Relaxed structures: CuBS2

In CuBS2, one Cu atom in 8 was replaced by Rh, Ta or Re. All runs used one cell of 32 atoms, in which the atoms and the lattice relaxed.

Rh substituting for Cu in CuBS2 (I-42d), 1 in 8, relaxed in r2SCAN:
{"group": "I-4", "cell": {"a": 7.137, "c": 17.733}, "sites": [["B", "4e", 0, 0, 0.2487], ["B", "4f", 0, 0.5, 0.5001], ["B", "8g", 0.2479, 0.7492, 0.626], ["Cu", "2a", 0, 0, 0], ["Cu", "2b", 0, 0, 0.5], ["Cu", "2d", 0, 0.5, 0.75], ["Cu", "8g", 0.2423, 0.7482, 0.3737], ["Rh", "2c", 0, 0.5, 0.25], ["S", "8g", 0.0257, 0.7237, 0.5632], ["S", "8g", 0.0262, 0.2238, 0.8134], ["S", "8g", 0.028, 0.2192, 0.3089], ["S", "8g", 0.0285, 0.7221, 0.0627]]}

Rh substituting for Cu in CuBS2 (I-42d), 1 in 8, relaxed in PBEsol:
{"group": "I-4", "cell": {"a": 7.066, "c": 17.689}, "sites": [["B", "4e", 0, 0, 0.2488], ["B", "4f", 0, 0.5, 0.5002], ["B", "8g", 0.2476, 0.7492, 0.626], ["Cu", "2a", 0, 0, 0], ["Cu", "2b", 0, 0, 0.5], ["Cu", "2d", 0, 0.5, 0.75], ["Cu", "8g", 0.2424, 0.7476, 0.3736], ["Rh", "2c", 0, 0.5, 0.25], ["S", "8g", 0.0243, 0.7246, 0.5632], ["S", "8g", 0.0249, 0.2247, 0.8133], ["S", "8g", 0.0274, 0.2199, 0.3091], ["S", "8g", 0.0278, 0.7232, 0.0627]]}

Rh substituting for Cu in CuBS2 (I-42d), 1 in 8, relaxed in r2SCAN+D3(BJ):
{"group": "I-4", "cell": {"a": 7.104, "c": 17.631}, "sites": [["B", "4e", 0, 0, 0.2487], ["B", "4f", 0, 0.5, 0.5001], ["B", "8g", 0.2478, 0.7492, 0.6259], ["Cu", "2a", 0, 0, 0], ["Cu", "2b", 0, 0, 0.5], ["Cu", "2d", 0, 0.5, 0.75], ["Cu", "8g", 0.2425, 0.7481, 0.3737], ["Rh", "2c", 0, 0.5, 0.25], ["S", "8g", 0.0254, 0.7239, 0.5631], ["S", "8g", 0.0259, 0.224, 0.8134], ["S", "8g", 0.0279, 0.2191, 0.309], ["S", "8g", 0.0284, 0.7224, 0.0627]]}

Ta substituting for Cu in CuBS2 (I-42d), 1 in 8, relaxed in r2SCAN:
{"group": "I-4", "cell": {"a": 7.081, "c": 18.274}, "sites": [["B", "4e", 0, 0, 0.2481], ["B", "4f", 0, 0.5, 0.0024], ["B", "8g", 0.2448, 0.2539, 0.8782], ["Cu", "2a", 0, 0, 0], ["Cu", "2b", 0, 0, 0.5], ["Cu", "2d", 0, 0.5, 0.75], ["Cu", "8g", 0.2491, 0.2506, 0.6261], ["S", "8g", 0.0245, 0.7206, 0.5606], ["S", "8g", 0.027, 0.7254, 0.0629], ["S", "8g", 0.0279, 0.2241, 0.8124], ["S", "8g", 0.0285, 0.2199, 0.3151], ["Ta", "2c", 0, 0.5, 0.25]]}

Ta substituting for Cu in CuBS2 (I-42d), 1 in 8, relaxed in PBEsol:
{"group": "I-4", "cell": {"a": 7.014, "c": 18.207}, "sites": [["B", "4e", 0, 0, 0.2479], ["B", "4f", 0, 0.5, 0.0026], ["B", "8g", 0.2443, 0.2544, 0.8782], ["Cu", "2a", 0, 0, 0], ["Cu", "2b", 0, 0, 0.5], ["Cu", "2d", 0, 0.5, 0.75], ["Cu", "8g", 0.2499, 0.7501, 0.3732], ["S", "8g", 0.0228, 0.7213, 0.5606], ["S", "8g", 0.0261, 0.7262, 0.063], ["S", "8g", 0.0275, 0.2251, 0.8123], ["S", "8g", 0.029, 0.2192, 0.3151], ["Ta", "2c", 0, 0.5, 0.25]]}

Ta substituting for Cu in CuBS2 (I-42d), 1 in 8, relaxed in r2SCAN+D3(BJ):
{"group": "I-4", "cell": {"a": 7.047, "c": 18.174}, "sites": [["B", "4e", 0, 0, 0.2483], ["B", "4f", 0, 0.5, 0.0025], ["B", "8g", 0.2446, 0.2542, 0.8781], ["Cu", "2a", 0, 0, 0], ["Cu", "2b", 0, 0, 0.5], ["Cu", "2d", 0, 0.5, 0.75], ["Cu", "8g", 0.249, 0.2506, 0.6261], ["S", "8g", 0.0242, 0.7207, 0.5605], ["S", "8g", 0.0268, 0.7256, 0.063], ["S", "8g", 0.0277, 0.2243, 0.8123], ["S", "8g", 0.0286, 0.2195, 0.3152], ["Ta", "2c", 0, 0.5, 0.25]]}

Re substituting for Cu in CuBS2 (I-42d), 1 in 8, spin-polarized, relaxed in r2SCAN:
{"group": "I-4", "cell": {"a": 7.086, "c": 18.027}, "sites": [["B", "4e", 0, 0, 0.249], ["B", "4f", 0, 0.5, 0.0006], ["B", "8g", 0.2475, 0.2524, 0.8759], ["Cu", "2a", 0, 0, 0], ["Cu", "2b", 0, 0, 0.5], ["Cu", "2d", 0, 0.5, 0.75], ["Cu", "8g", 0.2463, 0.7479, 0.3732], ["Re", "2c", 0, 0.5, 0.25], ["S", "8g", 0.0245, 0.7227, 0.5624], ["S", "8g", 0.0274, 0.2239, 0.8126], ["S", "8g", 0.0277, 0.2231, 0.3113], ["S", "8g", 0.0277, 0.7238, 0.0626]]}

Re substituting for Cu in CuBS2 (I-42d), 1 in 8, spin-polarized, relaxed in PBEsol:
{"group": "I-4", "cell": {"a": 7.018, "c": 17.976}, "sites": [["B", "4e", 0, 0, 0.2489], ["B", "4f", 0, 0.5, 0.0007], ["B", "8g", 0.2471, 0.7473, 0.624], ["Cu", "2a", 0, 0, 0], ["Cu", "2b", 0, 0, 0.5], ["Cu", "2d", 0, 0.5, 0.75], ["Cu", "8g", 0.2462, 0.747, 0.3728], ["Re", "2c", 0, 0.5, 0.25], ["S", "8g", 0.0228, 0.7233, 0.5624], ["S", "8g", 0.0267, 0.2249, 0.8125], ["S", "8g", 0.0271, 0.7247, 0.0627], ["S", "8g", 0.0276, 0.2229, 0.3115]]}

Re substituting for Cu in CuBS2 (I-42d), 1 in 8, spin-polarized, relaxed in r2SCAN+D3(BJ):
{"group": "I-4", "cell": {"a": 7.052, "c": 17.926}, "sites": [["B", "4e", 0, 0, 0.2491], ["B", "4f", 0, 0.5, 0.0007], ["B", "8g", 0.2474, 0.2526, 0.8759], ["Cu", "2a", 0, 0, 0], ["Cu", "2b", 0, 0, 0.5], ["Cu", "2d", 0, 0.5, 0.75], ["Cu", "8g", 0.2464, 0.748, 0.3732], ["Re", "2c", 0, 0.5, 0.25], ["S", "8g", 0.0242, 0.7228, 0.5624], ["S", "8g", 0.0272, 0.2241, 0.8126], ["S", "8g", 0.0275, 0.7241, 0.0626], ["S", "8g", 0.0277, 0.2228, 0.3115]]}
